Cubic BaSrHfPbO6 from first principles

BaSrHfPbO6 was modelled from BaSrHfSnO6 (F-43m) by replacing Sn by Pb.

Method
PBEsol: plane-wave DFT (Quantum ESPRESSO), gave the structure
SevenNet-l3i5: machine-learned potential, relaxed for itself
PBE: plane-wave DFT (VASP), at the PBEsol geometry

Computing times, on virtual CPUs of a shared server
Method | k-points | One run
PBEsol (Quantum ESPRESSO) | 7×7×7 | 2.7 min on 4 CPUs
PBE (VASP) | 7×7×7 | not given
SevenNet-l3i5 | n/a | under 1 s on 1 CPU
One run is the wall time to compute the 10-atom cell from scratch, at fixed geometry with those k-points, plus any analysis of its bands, orbitals and charges, which differs between methods.

A machine-learned potential finds that this structure, once disturbed, distorts and gains at least 26 meV per atom. Spin-orbit coupling is left out of the properties listed below, though the crystal holds Pb.

Structure
data_BaSrHfPbO6
_symmetry_space_group_name_H-M 'F-43m'
_symmetry_Int_Tables_number 216
_cell_length_a 8.369
_cell_length_b 8.369
_cell_length_c 8.369
_cell_angle_alpha 90
_cell_angle_beta 90
_cell_angle_gamma 90
loop_
_atom_site_label
_atom_site_fract_x
_atom_site_fract_y
_atom_site_fract_z
O1 0 0 0.2448
Sr1 0.25 0.25 0.75
Pb1 0 0 0.5
Ba1 0.25 0.25 0.25
Hf1 0 0 0

Hf has 6 O at 2.05 Å; Pb has 6 O at 2.14 Å.

Properties
Property | PBEsol | SevenNet-l3i5 | PBE
Band gap (eV) | 2.50 | n/a | 2.55
Formation energy (eV/atom) | −2.599 | −2.518 | n/a
Volume per atom (Å³) | 14.66 | 15.27 | n/a
Harmonic-mean electron mass (m_e) | n/a | n/a | 0.326

In PBEsol the gap is direct; the valence edge is mainly O p. mBJ in the program VASP has no result, as it failed a test of convergence.

Stability
At 0 K, SevenNet-l3i5 finds it unstable, with imaginary vibration at the zone centre (down to 141i cm⁻¹).